Relaxed structures: MoN

In MoN, one Mo atom in 18 was replaced by Sn, Sb or Pb. All runs used one cell of 36 atoms, in which the atoms and the lattice relaxed.

MoN (P3m1), relaxed in r2SCAN+SOC:
{"group": "P3m1", "cell": {"a": 2.863, "c": 2.839}, "sites": [["Mo", "1a", 0, 0, 0.0001], ["N", "1c", "2/3", "1/3", 0.4998]]}

Sn substituting for Mo in MoN (P3m1), 1 in 18, relaxed in r2SCAN:
{"group": "R3m", "cell": {"a": 8.624, "c": 17.272}, "sites": [["Mo", "3a", 0, 0, 0.1694], ["Mo", "3a", 0, 0, 0.3338], ["Mo", "3a", 0, 0, 0.4999], ["Mo", "3a", 0, 0, 0.6644], ["Mo", "3a", 0, 0, 0.8287], ["Mo", "18c", 0.0021, 0.3351, 0.1671], ["Mo", "18c", 0.0075, 0.3372, 0.334], ["N", "9b", 0.1055, 0.5527, 0.7592], ["N", "9b", 0.1069, 0.5534, 0.5723], ["N", "9b", 0.1102, 0.2204, 0.7453], ["N", "9b", 0.1105, 0.221, 0.4196], ["N", "9b", 0.1107, 0.2214, 0.584], ["N", "9b", 0.1111, 0.2222, 0.2525], ["Sn", "3a", 0, 0, 0.9985]]}

Sn substituting for Mo in MoN (P3m1), 1 in 18, relaxed in PBEsol:
{"group": "R3m", "cell": {"a": 8.575, "c": 17.155}, "sites": [["Mo", "3a", 0, 0, 0.1691], ["Mo", "3a", 0, 0, 0.3336], ["Mo", "3a", 0, 0, 0.5], ["Mo", "3a", 0, 0, 0.6649], ["Mo", "3a", 0, 0, 0.829], ["Mo", "18c", 0.002, 0.3351, 0.1671], ["Mo", "18c", 0.0067, 0.3362, 0.3339], ["N", "9b", 0.1043, 0.5521, 0.7586], ["N", "9b", 0.106, 0.553, 0.573], ["N", "9b", 0.1105, 0.221, 0.4194], ["N", "9b", 0.1105, 0.221, 0.746], ["N", "9b", 0.1106, 0.2213, 0.5843], ["N", "9b", 0.111, 0.5555, 0.9184], ["Sn", "3a", 0, 0, 0.9987]]}

Sn substituting for Mo in MoN (P3m1), 1 in 18, relaxed in r2SCAN+SOC:
{"group": "R3m", "cell": {"a": 8.625, "c": 17.272}, "sites": [["Mo", "3a", 0, 0, 0.1695], ["Mo", "3a", 0, 0, 0.3337], ["Mo", "3a", 0, 0, 0.4998], ["Mo", "3a", 0, 0, 0.6643], ["Mo", "3a", 0, 0, 0.8287], ["Mo", "18c", 0.0021, 0.3351, 0.1671], ["Mo", "18c", 0.0072, 0.3371, 0.334], ["N", "9b", 0.1054, 0.5527, 0.7592], ["N", "9b", 0.1069, 0.5534, 0.5723], ["N", "9b", 0.1102, 0.2204, 0.7453], ["N", "9b", 0.1105, 0.221, 0.4196], ["N", "9b", 0.1107, 0.2214, 0.584], ["N", "9b", 0.1111, 0.5555, 0.9192], ["Sn", "3a", 0, 0, 0.9985]]}

Sn substituting for Mo in MoN (P3m1), 1 in 18, relaxed in HSE06:
{"group": "R3m", "cell": {"a": 8.564, "c": 17.153}, "sites": [["Mo", "3a", 0, 0, 0.1692], ["Mo", "3a", 0, 0, 0.3336], ["Mo", "3a", 0, 0, 0.4995], ["Mo", "3a", 0, 0, 0.6638], ["Mo", "3a", 0, 0, 0.8285], ["Mo", "18c", 0.0024, 0.3354, 0.1673], ["Mo", "18c", 0.0079, 0.338, 0.3342], ["N", "9b", 0.1052, 0.5526, 0.7594], ["N", "9b", 0.1066, 0.5533, 0.5716], ["N", "9b", 0.1095, 0.2191, 0.7444], ["N", "9b", 0.1104, 0.2208, 0.42], ["N", "9b", 0.1106, 0.2213, 0.5842], ["N", "9b", 0.1109, 0.2218, 0.2532], ["Sn", "3a", 0, 0, 0.9981]]}

Sb substituting for Mo in MoN (P3m1), 1 in 18, relaxed in r2SCAN:
{"group": "R3m", "cell": {"a": 8.64, "c": 17.296}, "sites": [["Mo", "3a", 0, 0, 0.1689], ["Mo", "3a", 0, 0, 0.3336], ["Mo", "3a", 0, 0, 0.4992], ["Mo", "3a", 0, 0, 0.6637], ["Mo", "3a", 0, 0, 0.8283], ["Mo", "18c", 0.0027, 0.3354, 0.1673], ["Mo", "18c", 0.0079, 0.3374, 0.3342], ["N", "9b", 0.1036, 0.5518, 0.7603], ["N", "9b", 0.105, 0.5525, 0.5708], ["N", "9b", 0.1097, 0.2194, 0.7449], ["N", "9b", 0.1106, 0.2211, 0.5844], ["N", "9b", 0.1108, 0.2215, 0.4196], ["N", "9b", 0.1109, 0.2217, 0.253], ["Sb", "3a", 0, 0, 0.9978]]}

Sb substituting for Mo in MoN (P3m1), 1 in 18, relaxed in PBEsol:
{"group": "R3m", "cell": {"a": 8.593, "c": 17.165}, "sites": [["Mo", "3a", 0, 0, 0.1687], ["Mo", "3a", 0, 0, 0.3334], ["Mo", "3a", 0, 0, 0.4994], ["Mo", "3a", 0, 0, 0.6643], ["Mo", "3a", 0, 0, 0.8289], ["Mo", "18c", 0.0024, 0.3353, 0.1672], ["Mo", "18c", 0.0072, 0.3364, 0.3341], ["N", "9b", 0.1026, 0.5513, 0.7594], ["N", "9b", 0.104, 0.552, 0.5718], ["N", "9b", 0.11, 0.22, 0.7457], ["N", "9b", 0.1105, 0.221, 0.5846], ["N", "9b", 0.1107, 0.2214, 0.4194], ["N", "9b", 0.111, 0.222, 0.2521], ["Sb", "3a", 0, 0, 0.9982]]}

Sb substituting for Mo in MoN (P3m1), 1 in 18, relaxed in r2SCAN+SOC:
{"group": "R3m", "cell": {"a": 8.639, "c": 17.303}, "sites": [["Mo", "3a", 0, 0, 0.1689], ["Mo", "3a", 0, 0, 0.3336], ["Mo", "3a", 0, 0, 0.4992], ["Mo", "3a", 0, 0, 0.6636], ["Mo", "3a", 0, 0, 0.8283], ["Mo", "18c", 0.0027, 0.3354, 0.1673], ["Mo", "18c", 0.0078, 0.3373, 0.3342], ["N", "9b", 0.1035, 0.5518, 0.7604], ["N", "9b", 0.105, 0.5525, 0.5707], ["N", "9b", 0.1097, 0.2195, 0.7449], ["N", "9b", 0.1106, 0.2211, 0.5844], ["N", "9b", 0.1108, 0.2215, 0.4197], ["N", "9b", 0.1109, 0.2217, 0.253], ["Sb", "3a", 0, 0, 0.9978]]}

Sb substituting for Mo in MoN (P3m1), 1 in 18, relaxed in HSE06:
{"group": "R3m", "cell": {"a": 8.58, "c": 17.173}, "sites": [["Mo", "3a", 0, 0, 0.1684], ["Mo", "3a", 0, 0, 0.3331], ["Mo", "3a", 0, 0, 0.4987], ["Mo", "3a", 0, 0, 0.663], ["Mo", "3a", 0, 0, 0.828], ["Mo", "18c", 0.003, 0.3357, 0.1676], ["Mo", "18c", 0.0084, 0.3378, 0.3346], ["N", "9b", 0.103, 0.5515, 0.76], ["N", "9b", 0.1049, 0.5525, 0.5703], ["N", "9b", 0.1092, 0.2183, 0.7443], ["N", "9b", 0.1105, 0.221, 0.5847], ["N", "9b", 0.1105, 0.221, 0.2532], ["N", "9b", 0.1107, 0.2214, 0.4203], ["Sb", "3a", 0, 0, 0.9972]]}

Pb substituting for Mo in MoN (P3m1), 1 in 18, relaxed in r2SCAN:
{"group": "R3m", "cell": {"a": 8.66, "c": 17.394}, "sites": [["Mo", "3a", 0, 0, 0.1695], ["Mo", "3a", 0, 0, 0.3339], ["Mo", "3a", 0, 0, 0.5], ["Mo", "3a", 0, 0, 0.6627], ["Mo", "3a", 0, 0, 0.8268], ["Mo", "18c", 0.0034, 0.336, 0.1674], ["Mo", "18c", 0.011, 0.3369, 0.3347], ["N", "9b", 0.1005, 0.5503, 0.7628], ["N", "9b", 0.1026, 0.5513, 0.5674], ["N", "9b", 0.1095, 0.2191, 0.7442], ["N", "9b", 0.1101, 0.2202, 0.4206], ["N", "9b", 0.1104, 0.2209, 0.2531], ["N", "9b", 0.1108, 0.2215, 0.584], ["Pb", "3a", 0, 0, 0.9978]]}

Pb substituting for Mo in MoN (P3m1), 1 in 18, relaxed in PBEsol:
{"group": "R3m", "cell": {"a": 8.608, "c": 17.259}, "sites": [["Mo", "3a", 0, 0, 0.1691], ["Mo", "3a", 0, 0, 0.3336], ["Mo", "3a", 0, 0, 0.4999], ["Mo", "3a", 0, 0, 0.6636], ["Mo", "3a", 0, 0, 0.8274], ["Mo", "18c", 0.0033, 0.336, 0.1674], ["Mo", "18c", 0.0097, 0.3359, 0.3344], ["N", "9b", 0.0993, 0.5496, 0.7619], ["N", "9b", 0.1016, 0.5508, 0.5686], ["N", "9b", 0.11, 0.2201, 0.7451], ["N", "9b", 0.1102, 0.2205, 0.4202], ["N", "9b", 0.1106, 0.2211, 0.2522], ["N", "9b", 0.1106, 0.2211, 0.5845], ["Pb", "3a", 0, 0, 0.9982]]}

Pb substituting for Mo in MoN (P3m1), 1 in 18, relaxed in r2SCAN+SOC:
{"group": "R3m", "cell": {"a": 8.659, "c": 17.398}, "sites": [["Mo", "3a", 0, 0, 0.1696], ["Mo", "3a", 0, 0, 0.3339], ["Mo", "3a", 0, 0, 0.5], ["Mo", "3a", 0, 0, 0.6628], ["Mo", "3a", 0, 0, 0.8268], ["Mo", "18c", 0.0035, 0.3361, 0.1674], ["Mo", "18c", 0.0104, 0.3369, 0.3347], ["N", "9b", 0.1004, 0.5502, 0.7631], ["N", "9b", 0.1026, 0.5513, 0.5672], ["N", "9b", 0.1096, 0.2191, 0.7441], ["N", "9b", 0.1102, 0.2203, 0.4205], ["N", "9b", 0.1105, 0.221, 0.2533], ["N", "9b", 0.1108, 0.2215, 0.5841], ["Pb", "3a", 0, 0, 0.9979]]}

Pb substituting for Mo in MoN (P3m1), 1 in 18, relaxed in HSE06:
{"group": "R3m", "cell": {"a": 8.597, "c": 17.272}, "sites": [["Mo", "3a", 0, 0, 0.1694], ["Mo", "3a", 0, 0, 0.3337], ["Mo", "3a", 0, 0, 0.4996], ["Mo", "3a", 0, 0, 0.6622], ["Mo", "3a", 0, 0, 0.8267], ["Mo", "18c", 0.0038, 0.3364, 0.1676], ["Mo", "18c", 0.0113, 0.3379, 0.3349], ["N", "9b", 0.1007, 0.5503, 0.7629], ["N", "9b", 0.1027, 0.5513, 0.5669], ["N", "9b", 0.109, 0.218, 0.7436], ["N", "9b", 0.11, 0.2201, 0.4209], ["N", "9b", 0.1102, 0.2204, 0.2537], ["N", "9b", 0.1106, 0.2211, 0.5839], ["Pb", "3a", 0, 0, 0.9973]]}
